Relaxed structures: Na2Li2OTe

In Na2Li2OTe, every Te atom was replaced by S or Se. Each began in the structure of Na2Li2OTe, and the atoms and the lattice relaxed within its symmetry.

Na2Li2OSe (R-3m), held on the lattice of Na2Li2OTe, relaxed in PBEsol (VASP):
{"group": "R-3m", "cell": {"a": 4.461, "c": 21.123}, "sites": [["Li", "6c", 0, 0, 0.3669], ["Na", "6c", 0, 0, 0.1097], ["O", "3a", 0, 0, 0], ["Se", "3b", 0, 0, 0.5]]}
